Relaxed structures: V4AuCuC2

Films of V4AuCuC2 with (11-20) faces were cut to different thicknesses. Each has the bulk's composition, and bare surfaces. The in-plane lattice was held at the bulk's, and all atoms relaxed.

V4AuCuC2 (P-6m2), relaxed in PBEsol:
{"group": "P-6m2", "cell": {"a": 2.882, "c": 12.926}, "sites": [["Au", "1d", "1/3", "2/3", 0.5], ["C", "2i", "2/3", "1/3", 0.2427], ["Cu", "1a", 0, 0, 0], ["V", "2g", 0, 0, 0.3266], ["V", "2h", "1/3", "2/3", 0.159]]}

The (11-20) surface of V4AuCuC2 (P-6m2), 4.3 Å film, relaxed in r2SCAN:
24
Lattice="12.9967 0 0 0 5.0262 0 0 0 15.8824" pbc="T T F"
Au 6.498 1.142 6.423
Cu 0 2.626 6.45
C 3.011 4.119 6.499
C 9.986 4.119 6.499
V 1.778 0.608 6.805
V 11.219 0.608 6.805
V 4.362 2.743 6.798
V 8.635 2.743 6.798
C 3.138 1.619 7.941
C 9.858 1.619 7.941
V 1.995 3.193 7.941
V 11.002 3.193 7.941
Au 6.498 3.835 7.941
Cu 0 4.581 7.941
V 4.083 4.943 7.941
V 8.914 4.943 7.941
V 1.778 0.608 9.078
V 11.219 0.608 9.078
V 4.362 2.743 9.085
V 8.635 2.743 9.085
Cu 0 2.626 9.433
C 3.011 4.119 9.383
C 9.986 4.119 9.383
Au 6.498 1.142 9.459

The (11-20) surface of V4AuCuC2 (P-6m2), 4.3 Å film, relaxed in PBEsol:
24
Lattice="12.9262 0 0 0 4.9926 0 0 0 15.8824" pbc="T T F"
Au 6.463 1.034 6.432
C 3.132 4.147 6.494
C 9.794 4.147 6.494
Cu 0 2.45 6.684
V 1.865 0.606 6.814
V 11.062 0.606 6.814
V 4.385 2.705 6.791
V 8.541 2.705 6.791
C 3.15 1.646 7.941
C 9.776 1.646 7.941
V 2.092 3.278 7.941
V 10.834 3.278 7.941
Au 6.463 3.695 7.941
Cu 0 4.581 7.941
V 4.189 4.992 7.941
V 8.737 4.992 7.941
V 1.865 0.606 9.069
V 11.062 0.606 9.069
V 4.385 2.705 9.092
V 8.541 2.705 9.092
Cu 0 2.45 9.198
C 3.132 4.147 9.389
C 9.794 4.147 9.389
Au 6.463 1.034 9.451

The (11-20) surface of V4AuCuC2 (P-6m2), 5.8 Å film, relaxed in r2SCAN:
32
Lattice="12.9967 0 0 0 5.0262 0 0 0 17.3237" pbc="T T F"
C 3.003 4.181 6.42
C 9.994 4.181 6.42
Au 6.498 0.9 6.49
Cu 0 3.273 6.533
V 4.283 2.773 6.647
V 8.713 2.773 6.647
V 1.709 0.569 6.905
V 11.287 0.569 6.905
C 3.198 1.649 7.818
C 9.799 1.649 7.818
Au 6.498 3.405 7.868
V 4.183 4.956 7.852
V 8.813 4.956 7.852
V 2.101 3.298 7.983
V 10.896 3.298 7.983
Cu 0 1.968 8.564
Cu 0 4.481 8.76
V 2.101 0.785 9.34
V 10.896 0.785 9.34
Au 6.498 0.892 9.456
V 4.183 2.443 9.471
V 8.813 2.443 9.471
C 3.198 4.162 9.505
C 9.799 4.162 9.505
V 1.709 3.082 10.418
V 11.287 3.082 10.418
V 4.283 0.26 10.676
V 8.713 0.26 10.676
Cu 0 0.76 10.791
Au 6.498 3.414 10.834
C 3.003 1.668 10.904
C 9.994 1.668 10.904

The (11-20) surface of V4AuCuC2 (P-6m2), 5.8 Å film, relaxed in PBEsol:
32
Lattice="12.9262 0 0 0 4.9926 0 0 0 17.3237" pbc="T T F"
C 3.001 4.158 6.442
C 9.925 4.158 6.442
Au 6.463 0.875 6.547
Cu 0 3.225 6.535
V 4.263 2.735 6.655
V 8.663 2.735 6.655
V 1.708 0.582 6.904
V 11.218 0.582 6.904
C 3.17 1.636 7.831
C 9.756 1.636 7.831
Au 6.463 3.361 7.861
V 4.17 4.936 7.884
V 8.756 4.936 7.884
V 2.09 3.282 7.982
V 10.836 3.282 7.982
Cu 0 1.982 8.608
Cu 0 4.479 8.716
V 2.09 0.786 9.341
V 10.836 0.786 9.341
V 4.17 2.44 9.44
V 8.756 2.44 9.44
Au 6.463 0.865 9.462
C 3.17 4.133 9.492
C 9.756 4.133 9.492
V 1.708 3.078 10.419
V 11.218 3.078 10.419
V 4.263 0.239 10.668
V 8.663 0.239 10.668
Cu 0 0.728 10.789
Au 6.463 3.371 10.776
C 3.001 1.662 10.882
C 9.925 1.662 10.882

The (11-20) surface of V4AuCuC2 (P-6m2), 7.2 Å film, relaxed in r2SCAN:
40
Lattice="12.9967 0 0 0 5.0262 0 0 0 18.7649" pbc="T T F"
Au 6.498 0.841 6.267
C 3.199 4.187 6.361
C 9.797 4.187 6.361
V 4.399 2.766 6.632
V 8.598 2.766 6.632
V 2.008 0.601 6.73
V 10.988 0.601 6.73
Cu 0 2.139 7.133
C 3.234 1.711 7.819
C 9.763 1.711 7.819
V 4.311 0.007 7.881
V 8.686 0.007 7.881
V 2.145 3.424 7.918
Au 6.498 3.424 7.935
V 10.852 3.424 7.918
Cu 0 4.855 8.115
V 2.174 0.912 9.382
Au 6.498 0.922 9.382
V 10.823 0.912 9.382
V 4.242 2.507 9.382
V 8.754 2.507 9.382
Cu 0 2.607 9.382
C 3.244 4.238 9.382
C 9.753 4.238 9.382
Cu 0 4.855 10.65
V 2.145 3.424 10.847
Au 6.498 3.424 10.83
V 10.852 3.424 10.847
V 4.311 0.007 10.884
V 8.686 0.007 10.884
C 3.234 1.711 10.946
C 9.763 1.711 10.946
Cu 0 2.139 11.632
V 2.008 0.601 12.035
V 10.988 0.601 12.035
V 4.399 2.766 12.133
V 8.598 2.766 12.133
C 3.199 4.187 12.404
C 9.797 4.187 12.404
Au 6.498 0.841 12.498

The (11-20) surface of V4AuCuC2 (P-6m2), 7.2 Å film, relaxed in PBEsol:
40
Lattice="12.9262 0 0 0 4.9926 0 0 0 18.7649" pbc="T T F"
Au 6.463 0.849 6.4
C 3.088 4.183 6.424
C 9.839 4.183 6.424
V 4.312 2.752 6.645
V 8.614 2.752 6.645
V 1.846 0.609 6.808
V 11.08 0.609 6.808
Cu 0 2.593 6.793
C 3.177 1.678 7.826
C 9.75 1.678 7.826
V 4.256 0.01 7.864
V 8.67 0.01 7.864
Au 6.463 3.354 7.903
V 2.097 3.344 7.965
V 10.829 3.344 7.965
Cu 0 4.771 8.208
V 2.169 0.835 9.382
Au 6.463 0.847 9.382
V 10.757 0.835 9.382
Cu 0 2.3 9.382
V 4.228 2.465 9.382
V 8.699 2.465 9.382
C 3.245 4.172 9.382
C 9.682 4.172 9.382
Cu 0 4.771 10.557
V 2.097 3.344 10.8
V 10.829 3.344 10.8
V 4.256 0.01 10.9
V 8.67 0.01 10.9
C 3.177 1.678 10.939
C 9.75 1.678 10.939
Au 6.463 3.354 10.862
V 1.846 0.609 11.957
V 11.08 0.609 11.957
Cu 0 2.593 11.972
V 4.312 2.752 12.12
V 8.614 2.752 12.12
C 3.088 4.183 12.341
C 9.839 4.183 12.341
Au 6.463 0.849 12.365
